Relaxed structures: NbIrCo4

In NbIrCo4, every Ir atom was replaced by Al, Ni, Cu or Rh. Each began in the structure of NbIrCo4, and the atoms and the lattice relaxed within its symmetry.

NbIrCo4 (F-43m), spin-polarized, relaxed in SOGGA (VASP):
{"group": "F-43m", "cell": {"a": 6.569}, "sites": [["Co", "16e", 0.1244, 0.1244, 0.6244], ["Ir", "4c", 0.25, 0.25, 0.25], ["Nb", "4a", 0, 0, 0]]}

NbIrCo4 (F-43m), spin-polarized, relaxed in r2SCAN+rVV10 (our DFT code):
{"group": "F-43m", "cell": {"a": 6.654}, "sites": [["Co", "16e", 0.1246, 0.1246, 0.6246], ["Ir", "4c", 0.25, 0.25, 0.25], ["Nb", "4a", 0, 0, 0]]}

NbIrCo4 (F-43m), spin-polarized, relaxed in HSEsol (our DFT code):
{"group": "F-43m", "cell": {"a": 6.663}, "sites": [["Co", "16e", 0.128, 0.128, 0.628], ["Ir", "4c", 0.25, 0.25, 0.25], ["Nb", "4a", 0, 0, 0]]}

NbAlCo4 (F-43m), relaxed in SOGGA (VASP):
{"group": "F-43m", "cell": {"a": 6.542}, "sites": [["Al", "4c", 0.25, 0.25, 0.25], ["Co", "16e", 0.1239, 0.1239, 0.6239], ["Nb", "4a", 0, 0, 0]]}

NbAlCo4 (F-43m), relaxed in r2SCAN+rVV10 (our DFT code):
{"group": "F-43m", "cell": {"a": 6.565}, "sites": [["Al", "4c", 0.25, 0.25, 0.25], ["Co", "16e", 0.1238, 0.1238, 0.6238], ["Nb", "4a", 0, 0, 0]]}

NbAlCo4 (F-43m), relaxed in HSEsol (our DFT code):
{"group": "F-43m", "cell": {"a": 6.498}, "sites": [["Al", "4c", 0.25, 0.25, 0.25], ["Co", "16e", 0.1234, 0.1234, 0.6234], ["Nb", "4a", 0, 0, 0]]}

NbNiCo4 (F-43m), spin-polarized, relaxed in SOGGA (VASP):
{"group": "F-43m", "cell": {"a": 6.482}, "sites": [["Co", "16e", 0.1242, 0.1242, 0.6242], ["Nb", "4a", 0, 0, 0], ["Ni", "4c", 0.25, 0.25, 0.25]]}

NbNiCo4 (F-43m), spin-polarized, relaxed in HSE06 (our DFT code):
{"group": "F-43m", "cell": {"a": 6.665}, "sites": [["Co", "16e", 0.126, 0.126, 0.626], ["Nb", "4a", 0, 0, 0], ["Ni", "4c", 0.25, 0.25, 0.25]]}

NbNiCo4 (F-43m), spin-polarized, relaxed in HSEsol (our DFT code):
{"group": "F-43m", "cell": {"a": 6.589}, "sites": [["Co", "16e", 0.1258, 0.1258, 0.6258], ["Nb", "4a", 0, 0, 0], ["Ni", "4c", 0.25, 0.25, 0.25]]}

NbCuCo4 (F-43m), spin-polarized, relaxed in SOGGA (VASP):
{"group": "F-43m", "cell": {"a": 6.5}, "sites": [["Co", "16e", 0.1244, 0.1244, 0.6244], ["Cu", "4c", 0.25, 0.25, 0.25], ["Nb", "4a", 0, 0, 0]]}

NbCuCo4 (F-43m), spin-polarized, relaxed in HSEsol (our DFT code):
{"group": "F-43m", "cell": {"a": 6.642}, "sites": [["Co", "16e", 0.1261, 0.1261, 0.6261], ["Cu", "4c", 0.25, 0.25, 0.25], ["Nb", "4a", 0, 0, 0]]}

NbRhCo4 (F-43m), spin-polarized, relaxed in SOGGA (VASP):
{"group": "F-43m", "cell": {"a": 6.571}, "sites": [["Co", "16e", 0.1244, 0.1244, 0.6244], ["Nb", "4a", 0, 0, 0], ["Rh", "4c", 0.25, 0.25, 0.25]]}

NbRhCo4 (F-43m), spin-polarized, relaxed in HSEsol (our DFT code):
{"group": "F-43m", "cell": {"a": 6.665}, "sites": [["Co", "16e", 0.1281, 0.1281, 0.6281], ["Nb", "4a", 0, 0, 0], ["Rh", "4c", 0.25, 0.25, 0.25]]}

NbNiCo4 (F-43m), held on the lattice of NbIrCo4, spin-polarized, relaxed in r2SCAN (our DFT code):
{"group": "F-43m", "cell": {"a": 6.674}, "sites": [["Co", "16e", 0.125, 0.125, 0.625], ["Nb", "4a", 0, 0, 0], ["Ni", "4c", 0.25, 0.25, 0.25]]}

NbNiCo4 (F-43m), held on the lattice of NbIrCo4, spin-polarized, relaxed in PBEsol (our DFT code):
{"group": "F-43m", "cell": {"a": 6.594}, "sites": [["Co", "16e", 0.1242, 0.1242, 0.6242], ["Nb", "4a", 0, 0, 0], ["Ni", "4c", 0.25, 0.25, 0.25]]}

NbNiCo4 (F-43m), held on the lattice of NbIrCo4, spin-polarized, relaxed in SOGGA (VASP):
{"group": "F-43m", "cell": {"a": 6.569}, "sites": [["Co", "16e", 0.1242, 0.1242, 0.6242], ["Nb", "4a", 0, 0, 0], ["Ni", "4c", 0.25, 0.25, 0.25]]}

NbNiCo4 (F-43m), held on the lattice of NbIrCo4, spin-polarized, relaxed in r2SCAN+rVV10 (our DFT code):
{"group": "F-43m", "cell": {"a": 6.653}, "sites": [["Co", "16e", 0.125, 0.125, 0.625], ["Nb", "4a", 0, 0, 0], ["Ni", "4c", 0.25, 0.25, 0.25]]}

NbNiCo4 (F-43m), held on the lattice of NbIrCo4, spin-polarized, relaxed in HSE06 (our DFT code):
{"group": "F-43m", "cell": {"a": 6.743}, "sites": [["Co", "16e", 0.1263, 0.1263, 0.6263], ["Nb", "4a", 0, 0, 0], ["Ni", "4c", 0.25, 0.25, 0.25]]}

NbNiCo4 (F-43m), held on the lattice of NbIrCo4, spin-polarized, relaxed in HSEsol (our DFT code):
{"group": "F-43m", "cell": {"a": 6.662}, "sites": [["Co", "16e", 0.126, 0.126, 0.626], ["Nb", "4a", 0, 0, 0], ["Ni", "4c", 0.25, 0.25, 0.25]]}
